Relaxed structures: InGaSe2

The amount of Br in strained InGaSe2 was varied, by putting it in place of one Se atom (next to 3 Ga) in cells of 32 and 8 atoms. In each cell the atoms and the lattice normal to the strained plane relaxed.

InGaSe2 (P63mc), under -1.5% of biaxial strain in the (0001) plane, relaxed in PBE+D3(BJ) (GPAW):
{"group": "P6_3mc", "cell": {"a": 3.831, "c": 16.521}, "sites": [["Ga", "2b", "1/3", "2/3", 0.1674], ["In", "2b", "1/3", "2/3", 0.3256], ["Se", "2b", "1/3", "2/3", 0.597], ["Se", "2b", "1/3", "2/3", 0.9101]]}

Br substituting for Se (next to 3 Ga) in InGaSe2 (P63mc), under -1.5% of biaxial strain in the (0001) plane, 6.25% Br, spin-polarized, relaxed in PBE+D3(BJ) (GPAW):
{"group": "P3m1", "cell": {"a": 7.663, "c": 16.566}, "sites": [["Br", "1a", 0, 0, 0.6016], ["Ga", "1a", 0, 0, 0.1669], ["Ga", "1c", "2/3", "1/3", 0.666], ["Ga", "3d", 0.1821, 0.3641, 0.6697], ["Ga", "3d", 0.5001, 0.0002, 0.1671], ["In", "1a", 0, 0, 0.3245], ["In", "1c", "2/3", "1/3", 0.824], ["In", "3d", 0.168, 0.3359, 0.8278], ["In", "3d", 0.5003, 0.0007, 0.3251], ["Se", "1a", 0, 0, 0.91], ["Se", "1c", "2/3", "1/3", 0.0968], ["Se", "1c", "2/3", "1/3", 0.4105], ["Se", "3d", 0.1663, 0.3327, 0.4096], ["Se", "3d", 0.1664, 0.3329, 0.0969], ["Se", "3d", 0.5019, 0.0037, 0.5926], ["Se", "3d", 0.5021, 0.0042, 0.9111]]}

Br substituting for Se (next to 3 Ga) in InGaSe2 (P63mc), under -1.5% of biaxial strain in the (0001) plane, 25% Br, relaxed in PBE+D3(BJ) (GPAW):
8
Lattice="-3.8314 0 0.086 1.9157 -3.3181 -0.086 -0.3848 0.2222 16.6261" pbc="T T T"
Se -1.652 -0.704 1.594
Ga 0.29 -1.825 2.701
In 0.35 -1.86 5.313
Se -1.534 -0.771 6.764
Br -1.429 -3.044 9.809
Ga 0.691 -2.056 11.455
In -2.076 -0.459 13.739
Se -0.143 -1.575 15.118
